HfZrSe2Te2 (P-6m2)

HfZrSe2Te2 was built from TiMoSe2Te2 (P-6m2; itself made from MoTe2 by substitution) by replacing Ti by Hf, then replacing Mo by Zr.

Structure relaxed by rVV10 in our DFT code. Relaxed separately: r2SCAN+rVV10 (VASP) and BEEF-vdW (VASP).

Computing times, on virtual CPUs of a shared AMD EPYC server
Method | k-points | One run
rVV10 (our DFT code) | 11×11×3 | 51 s on 1 CPU
BEEF-vdW (VASP) | 11×11×3 | not given
r2SCAN+rVV10 (VASP) | 11×11×3 | not given
HSE06 (our DFT code) | 10×10×3 | 53 s on 8 CPUs
HSE12s (our DFT code) | 6×6×2 | 68 s on 2 CPUs
One run is the wall time to compute the 6-atom cell from scratch, at fixed geometry with those k-points, plus any analysis of its bands, orbitals and charges, which differs between methods.

BEEF-vdW is a GGA with nonlocal correlation for dispersion forces, fitted with surface chemistry in mind. The geometry comes from the rVV10 functional, which tends to make lattice constants too large, by up to about 3%.

The crystal is hexagonal (P-6m2). Its primitive cell in extended XYZ format, in Å:
6
Lattice="3.8372 0 0 -1.9186 3.3231 0 0 0 13.4791" pbc="T T T"
Hf 0 2.215 6.74
Se 0 2.215 11.809
Se 0 2.215 1.67
Zr 0 0 0
Te 0 0 4.851
Te 0 0 8.628

Hf has 6 Te at 2.91 Å; Zr has 6 Se at 2.77 Å.

Formation energy (eV/atom): rVV10 gives −0.876, r2SCAN+rVV10 gives −1.099, BEEF-vdW gives −0.917
Volume per atom (Å³): rVV10 gives 28.65, r2SCAN+rVV10 gives 28.28, BEEF-vdW gives 30.44
Bulk modulus (GPa): rVV10 gives 34
Shear modulus (GPa): rVV10 gives 12
Highest TO phonon at Γ (cm⁻¹): rVV10 gives 223, BEEF-vdW gives 230

It has no band gap in rVV10.

At 0 K, rVV10 finds no imaginary vibration at the zone centre, though BEEF-vdW finds a vibration that is very soft or unstable.